Monoclinic In2GaTe2S2 from first principles

The starting structure is that of In2GaS4 (P3m1), with 1/2 of the S replaced by Te in one ordered arrangement.

We optimised the atoms and lattice with plane-wave PBE+D3(BJ), keeping the symmetry.

Computing times, on virtual CPUs of a shared Intel Xeon (Granite Rapids) server
Method | k-points | One run
PBE+D3(BJ) | 5×8×3 | 3.9 min on 2 CPUs
r2SCAN | 5×8×3 | 5.1 min on 2 CPUs
One run is the wall time to compute the 14-atom cell from scratch, at fixed geometry with those k-points, plus any analysis of its bands, orbitals and charges, which differs between methods.

A machine-learned potential finds that this structure, once disturbed, distorts and gains at least 19 meV per atom. The density of states is a broadened average over interpolated bands, and can be 20% or more from the value at the Fermi level itself. The formation energy's elemental references include the S8 molecule. The k-mesh alone can make changes of about 3% in the density of states, so its trend here is hardly resolved.

The crystal is monoclinic (Pm). Its primitive cell in extended XYZ format, in Å:
14
Lattice="7.3717 0 -0.0085 0 -4.0958 0 0.7714 0 -13.1098" pbc="T T T"
S 7.212 0 -4.406
S 4.467 -2.048 -11.874
S 6.147 -2.048 -1.431
S 4.115 -2.048 -4.768
Ga 2.652 0 -4.788
Ga 6.159 -2.048 -3.784
In 1.28 -2.048 -0.269
In 0.603 0 -8.876
In 4.881 0 -0.188
In 4.399 -2.048 -9.407
Te 0.727 0 -11.642
Te 2.554 0 -1.865
Te 3.2 0 -7.842
Te 6.606 -2.048 -7.575

Property | PBE+D3(BJ)
Formation energy (eV/atom) | −0.349
Volume per atom (Å³) | 28.27
Density of states within 0.4 eV of E_F (states/eV per atom) | 0.27

It has no band gap in PBE+D3(BJ).